Relaxed structures: CdMg4SeTe4

The amount of Sb in CdMg4SeTe4 was varied, by putting it in place of one Mg atom (next to 6 Te) in cells of 40 and 10 atoms. In each cell the atoms and the lattice relaxed.

Sb substituting for Mg (next to 6 Te) in CdMg4SeTe4 (R-3m), 6.25% Sb, relaxed in r2SCAN:
{"group": "R3m", "cell": {"a": 8.352, "c": 51.373}, "sites": [["Cd", "3a", 0, 0, 0.5037], ["Cd", "9b", 0.0041, 0.5021, 0.5006], ["Mg", "3a", 0, 0, 0.3032], ["Mg", "3a", 0, 0, 0.6937], ["Mg", "3a", 0, 0, 0.9035], ["Mg", "9b", 0.0014, 0.5007, 0.9025], ["Mg", "9b", 0.167, 0.3341, 0.6363], ["Mg", "9b", 0.1672, 0.3343, 0.4304], ["Mg", "9b", 0.1672, 0.3344, 0.0293], ["Sb", "3a", 0, 0, 0.0995], ["Se", "3a", 0, 0, 0.9998], ["Se", "9b", 0.0013, 0.5007, 0.9996], ["Te", "3a", 0, 0, 0.2016], ["Te", "3a", 0, 0, 0.3965], ["Te", "3a", 0, 0, 0.603], ["Te", "3a", 0, 0, 0.7977], ["Te", "9b", 0.0075, 0.5037, 0.396], ["Te", "9b", 0.1672, 0.3344, 0.9364], ["Te", "9b", 0.1683, 0.3366, 0.5363], ["Te", "9b", 0.1717, 0.3434, 0.1317]]}

Sb substituting for Mg (next to 6 Te) in CdMg4SeTe4 (R-3m), 6.25% Sb, relaxed in PBEsol:
{"group": "R3m", "cell": {"a": 8.287, "c": 50.892}, "sites": [["Cd", "3a", 0, 0, 0.5042], ["Cd", "9b", 0.0038, 0.5019, 0.5004], ["Mg", "3a", 0, 0, 0.3033], ["Mg", "3a", 0, 0, 0.6937], ["Mg", "3a", 0, 0, 0.9037], ["Mg", "9b", 0.0018, 0.5009, 0.9022], ["Mg", "9b", 0.1668, 0.3337, 0.4306], ["Mg", "9b", 0.1668, 0.3337, 0.6363], ["Mg", "9b", 0.167, 0.3341, 0.0292], ["Sb", "3a", 0, 0, 0.0995], ["Se", "3a", 0, 0, 0.9998], ["Se", "9b", 0.001, 0.5005, 0.9997], ["Te", "3a", 0, 0, 0.2011], ["Te", "3a", 0, 0, 0.3966], ["Te", "3a", 0, 0, 0.6028], ["Te", "3a", 0, 0, 0.7979], ["Te", "9b", 0.0063, 0.5032, 0.3963], ["Te", "9b", 0.1675, 0.335, 0.9364], ["Te", "9b", 0.1689, 0.3378, 0.5359], ["Te", "9b", 0.1722, 0.3443, 0.1321]]}

Sb substituting for Mg (next to 6 Te) in CdMg4SeTe4 (R-3m), 25% Sb, relaxed in r2SCAN:
10
Lattice="2.0952 -3.629 0 -2.0952 -3.629 0 0 2.4194 -17.5582" pbc="T T T"
Se 0 -4.839 -17.461
Mg 0 0 -15.912
Te 0 -2.419 -14.212
Mg 0 -4.839 -12.476
Te 0 0 -10.774
Cd 0 -2.419 -9.025
Te 0 -4.839 -7.019
Sb 0 0 -5.185
Te 0 -2.419 -3.124
Mg 0 -4.839 -1.383

Sb substituting for Mg (next to 6 Te) in CdMg4SeTe4 (R-3m), 25% Sb, relaxed in PBEsol:
10
Lattice="2.0778 -3.5989 0 -2.0778 -3.5989 0 0 2.3993 -17.3803" pbc="T T T"
Se 0 -4.799 -17.293
Mg 0 0 -15.753
Te 0 -2.399 -14.062
Mg 0 -4.799 -12.341
Te 0 0 -10.637
Cd 0 -2.399 -8.926
Te 0 -4.799 -6.964
Sb 0 0 -5.132
Te 0 -2.399 -3.118
Mg 0 -4.799 -1.367
